Relaxed structures: KRbIn2As2O

Shear strain was applied to KRbIn2As2O between [010] and [100]. The strain is the decrease of the right angle between them, in hundredths of a radian. Indices refer to the conventional cell of the ordered crystal (Cm). Only the atoms relaxed in the strained cells.

KRbIn2As2O (Cm), relaxed in SOGGA (VASP):
{"group": "Cm", "cell": {"a": 12.902, "b": 4.233, "c": 7.818, "beta": 121.43}, "sites": [["As", "2a", 0.1885, 0, 0.7288], ["As", "2a", 0.3127, 0.5, 0.2734], ["In", "2a", 0.1802, 0, 0.0706], ["In", "2a", 0.3205, 0.5, 0.9293], ["K", "2a", 0.447, 0, 0.704], ["O", "2a", 0.4979, 0.5, 0.9872], ["Rb", "2a", 0.0531, 0.5, 0.3068]]}

KRbIn2As2O (Cm), relaxed in r2SCAN+rVV10 (our DFT code):
{"group": "Cm", "cell": {"a": 12.937, "b": 4.256, "c": 7.779, "beta": 121.17}, "sites": [["As", "2a", 0.1911, 0, 0.7303], ["As", "2a", 0.3104, 0.5, 0.2723], ["In", "2a", 0.1793, 0, 0.0716], ["In", "2a", 0.3215, 0.5, 0.9281], ["K", "2a", 0.4479, 0, 0.7012], ["O", "2a", 0.4981, 0.5, 0.9879], ["Rb", "2a", 0.0517, 0.5, 0.3086]]}

KRbIn2As2O (Cm), relaxed in r2SCANh (our DFT code):
{"group": "Cm", "cell": {"a": 12.963, "b": 4.265, "c": 7.903, "beta": 121.02}, "sites": [["As", "2a", 0.1931, 0, 0.7359], ["As", "2a", 0.308, 0.5, 0.265], ["In", "2a", 0.1781, 0, 0.0687], ["In", "2a", 0.3224, 0.5, 0.9298], ["K", "2a", 0.4472, 0, 0.7012], ["O", "2a", 0.4981, 0.5, 0.9878], ["Rb", "2a", 0.0532, 0.5, 0.3116]]}

KRbIn2As2O (Cm), relaxed in WC (SIESTA):
{"group": "Cm", "cell": {"a": 13.085, "b": 4.267, "c": 7.853, "beta": 121.53}, "sites": [["As", "2a", 0.1885, 0, 0.7272], ["As", "2a", 0.3129, 0.5, 0.2749], ["In", "2a", 0.1802, 0, 0.0703], ["In", "2a", 0.3205, 0.5, 0.9292], ["K", "2a", 0.4472, 0, 0.709], ["O", "2a", 0.4977, 0.5, 0.9863], ["Rb", "2a", 0.053, 0.5, 0.3031]]}

KRbIn2As2O (Cm), +0.75% shear strain between [010] and [100], relaxed in HSE06 (our DFT code):
7
Lattice="-2.1136 6.4885 0.0051 2.1625 6.5045 0.0052 -0.0155 -4.1121 -6.8662" pbc="T T T"
O 0.034 8.906 -6.767
In 0.025 6.863 -6.385
As 0.004 -0.524 -5.069
K 0.007 2.912 -4.809
Rb 0.022 5.92 -2.152
As 0.032 9.416 -1.785
In 0.01 2.031 -0.455

KRbIn2As2O (Cm), +0.75% shear strain between [010] and [100], relaxed in PBEsol (our DFT code):
7
Lattice="-2.0996 6.4669 0.0012 2.1481 6.4829 0.0012 -0.0153 -4.094 -6.6916" pbc="T T T"
O 0.033 8.882 -6.599
In 0.025 6.827 -6.216
As 0.004 -0.537 -4.885
K 0.007 2.898 -4.713
Rb 0.023 5.911 -2.058
As 0.032 9.402 -1.816
In 0.009 2.04 -0.469

KRbIn2As2O (Cm), +0.75% shear strain between [010] and [100], relaxed in r2SCAN (our DFT code):
7
Lattice="-2.1143 6.4922 -0.011 2.1632 6.5082 -0.0111 -0.0155 -4.0973 -6.7675" pbc="T T T"
O 0.034 8.929 -6.703
In 0.025 6.88 -6.309
As 0.003 -0.509 -4.978
K 0.008 2.937 -4.76
Rb 0.022 5.918 -2.116
As 0.032 9.421 -1.82
In 0.01 2.036 -0.472

KRbIn2As2O (Cm), +0.75% shear strain between [010] and [100], relaxed in SOGGA (VASP):
7
Lattice="-2.0923 6.4433 -0.0004 2.1407 6.4591 -0.0004 -0.0153 -4.0776 -6.6709" pbc="T T T"
O 0.033 8.85 -6.585
In 0.025 6.797 -6.2
As 0.004 -0.539 -4.862
K 0.008 2.897 -4.697
Rb 0.022 5.886 -2.048
As 0.032 9.371 -1.824
In 0.009 2.037 -0.471

KRbIn2As2O (Cm), +0.75% shear strain between [010] and [100], relaxed in r2SCAN+rVV10 (our DFT code):
7
Lattice="-2.1035 6.4602 -0.03 2.1521 6.4761 -0.0301 -0.0154 -4.057 -6.638" pbc="T T T"
O 0.033 8.904 -6.618
In 0.025 6.861 -6.21
As 0.003 -0.49 -4.86
K 0.008 2.949 -4.682
Rb 0.022 5.885 -2.082
As 0.032 9.378 -1.856
In 0.01 2.029 -0.486

KRbIn2As2O (Cm), +0.75% shear strain between [010] and [100], relaxed in r2SCANh (our DFT code):
7
Lattice="-2.1084 6.4733 -0.0116 2.1572 6.4892 -0.0116 -0.0154 -4.0848 -6.7664" pbc="T T T"
O 0.033 8.902 -6.707
In 0.025 6.862 -6.31
As 0.003 -0.504 -4.984
K 0.008 2.932 -4.755
Rb 0.022 5.898 -2.121
As 0.032 9.391 -1.812
In 0.01 2.028 -0.469

KRbIn2As2O (Cm), +0.75% shear strain between [010] and [100], relaxed in WC (SIESTA):
7
Lattice="-2.109 6.535 -0.014 2.1578 6.5511 -0.014 -0.0154 -4.1214 -6.6858" pbc="T T T"
O 0.033 8.991 -6.622
In 0.026 6.908 -6.235
As 0.004 -0.531 -4.868
K 0.007 2.93 -4.753
Rb 0.023 5.988 -2.042
As 0.032 9.505 -1.86
In 0.009 2.068 -0.475

KRbIn2As2O (Cm), +1.5% shear strain between [010] and [100], relaxed in HSE06 (our DFT code):
7
Lattice="-2.0892 6.4805 0.0051 2.187 6.5125 0.0052 -0.0309 -4.1121 -6.8662" pbc="T T T"
O 0.068 8.906 -6.767
In 0.05 6.863 -6.385
As 0.007 -0.524 -5.069
K 0.014 2.912 -4.809
Rb 0.044 5.92 -2.153
As 0.064 9.415 -1.785
In 0.019 2.031 -0.455

KRbIn2As2O (Cm), +1.5% shear strain between [010] and [100], relaxed in PBEsol (our DFT code):
7
Lattice="-2.0753 6.459 0.0012 2.1724 6.4908 0.0012 -0.0307 -4.094 -6.6916" pbc="T T T"
O 0.066 8.882 -6.599
In 0.05 6.828 -6.217
As 0.007 -0.537 -4.886
K 0.015 2.898 -4.712
Rb 0.045 5.912 -2.058
As 0.063 9.401 -1.816
In 0.019 2.04 -0.469

KRbIn2As2O (Cm), +1.5% shear strain between [010] and [100], relaxed in r2SCAN (our DFT code):
7
Lattice="-2.0898 6.4842 -0.011 2.1876 6.5162 -0.0111 -0.0309 -4.0973 -6.7675" pbc="T T T"
O 0.067 8.929 -6.703
In 0.05 6.88 -6.309
As 0.007 -0.508 -4.979
K 0.016 2.937 -4.759
Rb 0.044 5.918 -2.117
As 0.065 9.421 -1.82
In 0.019 2.036 -0.472

KRbIn2As2O (Cm), +1.5% shear strain between [010] and [100], relaxed in SOGGA (VASP):
7
Lattice="-2.0681 6.4353 -0.0004 2.1649 6.4671 -0.0004 -0.0306 -4.0776 -6.6709" pbc="T T T"
O 0.065 8.85 -6.585
In 0.05 6.797 -6.2
As 0.007 -0.539 -4.863
K 0.016 2.896 -4.697
Rb 0.044 5.886 -2.048
As 0.063 9.371 -1.824
In 0.019 2.037 -0.471

KRbIn2As2O (Cm), +1.5% shear strain between [010] and [100], relaxed in r2SCAN+rVV10 (our DFT code):
7
Lattice="-2.0792 6.4522 -0.03 2.1765 6.484 -0.0302 -0.0308 -4.057 -6.638" pbc="T T T"
O 0.066 8.904 -6.618
In 0.05 6.862 -6.21
As 0.006 -0.49 -4.86
K 0.016 2.949 -4.681
Rb 0.044 5.885 -2.082
As 0.064 9.378 -1.856
In 0.019 2.029 -0.486

KRbIn2As2O (Cm), +1.5% shear strain between [010] and [100], relaxed in r2SCANh (our DFT code):
7
Lattice="-2.0841 6.4653 -0.0116 2.1816 6.4972 -0.0116 -0.0308 -4.0848 -6.7664" pbc="T T T"
O 0.067 8.902 -6.707
In 0.05 6.863 -6.311
As 0.006 -0.503 -4.984
K 0.016 2.932 -4.755
Rb 0.044 5.899 -2.122
As 0.064 9.391 -1.812
In 0.019 2.028 -0.469

KRbIn2As2O (Cm), +1.5% shear strain between [010] and [100], relaxed in WC (SIESTA):
7
Lattice="-2.0846 6.5269 -0.014 2.1821 6.5591 -0.014 -0.0308 -4.1214 -6.6858" pbc="T T T"
O 0.067 8.991 -6.622
In 0.051 6.908 -6.236
As 0.008 -0.531 -4.867
K 0.013 2.93 -4.752
Rb 0.047 5.987 -2.043
As 0.063 9.504 -1.86
In 0.018 2.068 -0.474

KRbIn2As2O (Cm), +2.25% shear strain between [010] and [100], relaxed in HSE06 (our DFT code):
7
Lattice="-2.0647 6.4726 0.0051 2.2114 6.5205 0.0052 -0.0464 -4.1121 -6.8662" pbc="T T T"
O 0.102 8.907 -6.766
In 0.076 6.864 -6.385
As 0.011 -0.524 -5.069
K 0.021 2.911 -4.808
Rb 0.067 5.921 -2.154
As 0.096 9.415 -1.785
In 0.029 2.031 -0.455

KRbIn2As2O (Cm), +2.25% shear strain between [010] and [100], relaxed in PBEsol (our DFT code):
7
Lattice="-2.051 6.451 0.0012 2.1967 6.4988 0.0012 -0.046 -4.094 -6.6916" pbc="T T T"
O 0.099 8.882 -6.599
In 0.076 6.828 -6.217
As 0.011 -0.537 -4.886
K 0.022 2.897 -4.712
Rb 0.068 5.912 -2.059
As 0.095 9.401 -1.816
In 0.028 2.039 -0.469

KRbIn2As2O (Cm), +2.25% shear strain between [010] and [100], relaxed in r2SCAN (our DFT code):
7
Lattice="-2.0654 6.4762 -0.011 2.2121 6.5242 -0.0111 -0.0464 -4.0973 -6.7675" pbc="T T T"
O 0.101 8.929 -6.702
In 0.075 6.88 -6.31
As 0.01 -0.508 -4.979
K 0.024 2.936 -4.758
Rb 0.066 5.919 -2.117
As 0.097 9.421 -1.82
In 0.029 2.036 -0.472

KRbIn2As2O (Cm), +2.25% shear strain between [010] and [100], relaxed in SOGGA (VASP):
7
Lattice="-2.0439 6.4274 -0.0004 2.1891 6.475 -0.0004 -0.0459 -4.0776 -6.6709" pbc="T T T"
O 0.098 8.85 -6.585
In 0.075 6.798 -6.2
As 0.011 -0.539 -4.863
K 0.024 2.896 -4.696
Rb 0.066 5.887 -2.049
As 0.095 9.371 -1.824
In 0.028 2.037 -0.471

KRbIn2As2O (Cm), +2.25% shear strain between [010] and [100], relaxed in r2SCAN+rVV10 (our DFT code):
7
Lattice="-2.0548 6.4442 -0.03 2.2008 6.492 -0.0302 -0.0461 -4.057 -6.638" pbc="T T T"
O 0.099 8.904 -6.617
In 0.075 6.862 -6.21
As 0.01 -0.49 -4.86
K 0.025 2.948 -4.68
Rb 0.066 5.885 -2.083
As 0.096 9.378 -1.856
In 0.029 2.029 -0.485

KRbIn2As2O (Cm), +2.25% shear strain between [010] and [100], relaxed in r2SCANh (our DFT code):
7
Lattice="-2.0597 6.4573 -0.0116 2.206 6.5052 -0.0116 -0.0462 -4.0848 -6.7664" pbc="T T T"
O 0.1 8.903 -6.707
In 0.075 6.863 -6.311
As 0.01 -0.503 -4.985
K 0.024 2.931 -4.754
Rb 0.066 5.899 -2.122
As 0.097 9.391 -1.812
In 0.029 2.028 -0.469

KRbIn2As2O (Cm), +2.25% shear strain between [010] and [100], relaxed in WC (SIESTA):
7
Lattice="-2.0602 6.5189 -0.0139 2.2065 6.5672 -0.014 -0.0462 -4.1214 -6.6858" pbc="T T T"
O 0.099 8.992 -6.622
In 0.077 6.908 -6.236
As 0.012 -0.53 -4.868
K 0.02 2.929 -4.751
Rb 0.071 5.987 -2.044
As 0.094 9.504 -1.86
In 0.027 2.068 -0.474
